TiNbVN3 (P3m1)

This crystal was derived from TaNbVN3 (P3m1; itself made from NbN by substitution) by replacing Ta by Ti.

Method
Structure relaxed by PBE in the program GPAW. Relaxed separately: the machine-learned potential MACE-MPA-0.

Computing times, on virtual CPUs of a shared server
Method | k-points | One run
PBE (GPAW) | 14×14×4 | 2 min on 6 CPUs
MACE-MPA-0 | n/a | under 1 s on 1 CPU
One run is the wall time to compute the 6-atom cell from scratch, at fixed geometry with those k-points, plus any analysis of its bands, orbitals and charges, which differs between methods.

The density of states is a broadened average over interpolated bands, and can be 20% or more from the value at the Fermi level itself.

Structure
{"space_group": "P3m1 (No. 156)", "abc_angstrom": [2.877, 2.877, 8.226], "angles": [90, 90, 120], "sites": [["N", "1a", 0, 0, 0.0044], ["N", "1a", 0, 0, 0.34], ["N", "1a", 0, 0, 0.6557], ["V", "1b", 0.3333, 0.6667, 0.4957], ["Nb", "1b", 0.3333, 0.6667, 0.8318], ["Ti", "1b", 0.3333, 0.6667, 0.1724]]}

Properties
Property | Method and value
Formation energy (eV/atom) | PBE gives −1.183, MACE-MPA-0 gives −1.142
Volume per atom (Å³) | PBE gives 9.83, MACE-MPA-0 gives 9.81
Bulk modulus (GPa) | MACE-MPA-0 gives 318
Density of states at E_F (states/eV per atom) | PBE gives 0.45

It has no band gap in PBE, and the states at the Fermi level are mainly Ti d and V d.

Stability
At 0 K, MACE-MPA-0 finds no imaginary vibration in a supercell of 24 atoms.